Cs2Rb4Mn2O5 (C2/m)

The starting structure is that of Cs4Rb2Fe2O5 (C2/m), with Fe replaced by Mn, Cs replaced by Rb, and Rb replaced by Cs.

VASP relaxed the atoms and the lattice in PBE+U, with PBE PAW potentials (O, Mn_pv, Rb_sv, Cs_sv), a 520 eV cutoff, Gaussian smearing of 0.05 eV, U = 3.9 eV on Mn d and 4×4×3 k-points along the computed cell's own vectors. r2SCAN was run once at that geometry, with no U, from the same starting spins. The spins are collinear and spin–orbit coupling is left out, so no moment has an orbital part. An atom's moment is the part within a sphere round it, so the atoms' moments needn't add up to the cell's. In a test, such moments on V to Ni lay typically 0.2 to 0.4 μB from measured ordered moments. In a test, a search of spin orders like the one below ended with antiparallel spins for three in four known antiferromagnets, and with parallel ones for seven in eight ferromagnets.

Computing times, on virtual CPUs of a shared Intel Xeon server
Method | k-points | Work | Runs | Total CPU time
PBE+U (VASP) | 4×4×3 | 1 cell of 13 atoms, relaxed | 8 | 3 h
r2SCAN (VASP) | 4×4×3 | 1 cell of 13 atoms, fixed geometry | 1 | 37 min
A total includes any relaxation, mostly from another method's geometry, and further runs for band edges, spin states, other properties or references, whose cells and meshes can differ.

A machine-learned potential finds that the relaxed structure, once disturbed, distorts and gains about 6 meV per atom or more. The PBE+U formation energy is against the pure elements, each relaxed by the same method but with no U on Mn. It includes the fitted corrections of Wang et al. (2021) that the Materials Project uses: −0.687 eV for each O and −1.668 eV for each Mn. In a test on known compounds, such values lay typically 0.05 eV per atom from measured enthalpies, and over 0.18 in one case of ten. It doesn't show whether the crystal is stable against other compounds.

Net spin moment of the 13-atom cell: PBE+U gives 0.00 μB, r2SCAN gives 0.00 μB
Formation energy: PBE+U gives −1.463 eV/atom
Volume: PBE+U gives 25.86 Å³ per atom

In PBE+U the state given has antiparallel spins that cancel, and a gap at the computed k-points. Its spins started with sizes of 5 μB on Mn. The crystal was first relaxed from a start with parallel spins, and two other patterns of signs were then tried at that geometry. The lower lay 20 meV per atom of Mn below the first state, so it was relaxed in its turn and is the one given. The first had parallel spins, with a net moment of 10.00 μB for this cell. An order that wasn't tried may lie lower. The relaxation kept the symmetry of the atoms and their starting spins. Any distortions of under 0.02 Å were then averaged out.

The crystal is monoclinic (C2/m). Its 13-atom cell in JSON:
{"lattice_angstrom": [[3.686, -6.241, 0.0701], [3.686, 6.241, 0.0701], [-0.294, 0.0, 7.302]], "species": ["O", "O", "O", "O", "O", "Mn", "Mn", "Rb", "Rb", "Rb", "Rb", "Cs", "Cs"], "fractional": [[0.0, 0.0, 0.0], [0.5423, 0.8121, 0.7351], [0.4577, 0.1879, 0.2649], [0.1879, 0.4577, 0.2649], [0.8121, 0.5423, 0.7351], [0.7916, 0.7916, 0.82], [0.2084, 0.2084, 0.18], [0.3621, 0.3621, 0.6933], [0.6379, 0.6379, 0.3067], [0.7661, 0.2339, 0.0], [0.2339, 0.7661, 0.0], [0.7871, 0.2129, 0.5], [0.2129, 0.7871, 0.5]]}

Spin moments in μB, in the same order of atoms:
PBE+U: 0.00 0.02 −0.02 −0.02 0.02 4.42 −4.42 0.00 0.00 0.00 0.00 0.00 0.00
r2SCAN: 0.00 0.06 −0.06 −0.06 0.06 4.25 −4.25 0.00 0.00 0.00 0.00 0.00 0.00